ZrAsBr (P3m1)

The starting structure is that of ZrTe2 (P-3m1), with Te replaced by equal parts of As and Br in one ordered arrangement.

Method
VASP relaxed the cell in PBE+D3(BJ), with PBE PAW potentials (As, Br, Zr_sv), a 450 eV cutoff, Gaussian smearing of 0.02 eV. That geometry also served for G0W0@PBE (VASP) and SCAN (GPAW). A copy was also relaxed with the machine-learned potential MACE-MPA-0+D3(BJ).

Computing times, on virtual CPUs of a shared server
Method | k-points | One run
PBE+D3(BJ) (VASP) | 10×10×5 | not given
SCAN (GPAW) | 10×10×5 | 1.9 min on 2 CPUs
HSE06@PBE (GPAW) | 5×5×3 | 28 s on 2 CPUs
G0W0@PBE (VASP) | 4×4×2 | not given
MACE-MPA-0+D3(BJ) | n/a | under 1 s on 1 CPU
One run is the wall time to compute the 3-atom cell from scratch, at fixed geometry with those k-points, plus any analysis of its bands, orbitals and charges, which differs between methods.

The G0W0@PBE gap is rough, as its k-mesh is coarse. The formation energy's elemental references include the Br2 molecule.

Structure
The crystal is trigonal (P3m1). Its primitive cell in fractional coordinates:
a, b, c = 3.768, 3.768, 6.195 Å; α, β, γ = 90°, 90°, 120°
As 0.3333 0.6667 0.2529
Br 0.6667 0.3333 0.7244
Zr 0 0 0.0227

Zr has 3 As at 2.60 and 3 Br at 2.85 Å.

Properties
Property | Method and value
Band gap (eV) | PBE+D3(BJ) gives 1.33, G0W0@PBE gives 1.86, SCAN gives 1.58
Formation energy (eV/atom) | PBE+D3(BJ) gives −1.005, MACE-MPA-0+D3(BJ) gives −1.009
Volume per atom (Å³) | PBE+D3(BJ) gives 25.39, MACE-MPA-0+D3(BJ) gives 25.53
Mean static permittivity | PBE+D3(BJ) gives 23.2
Bulk modulus (GPa) | PBE+D3(BJ) gives 31, MACE-MPA-0+D3(BJ) gives 36
Harmonic-mean electron mass (m_e) | PBE+D3(BJ) gives 0.806, SCAN gives 0.874

In PBE+D3(BJ) the gap is indirect; the valence edge is mainly Zr d, As p and Br p; the conduction edge is mainly Zr d and As p.

Stability
At 0 K, PBE+D3(BJ) finds no imaginary vibration at the zone centre.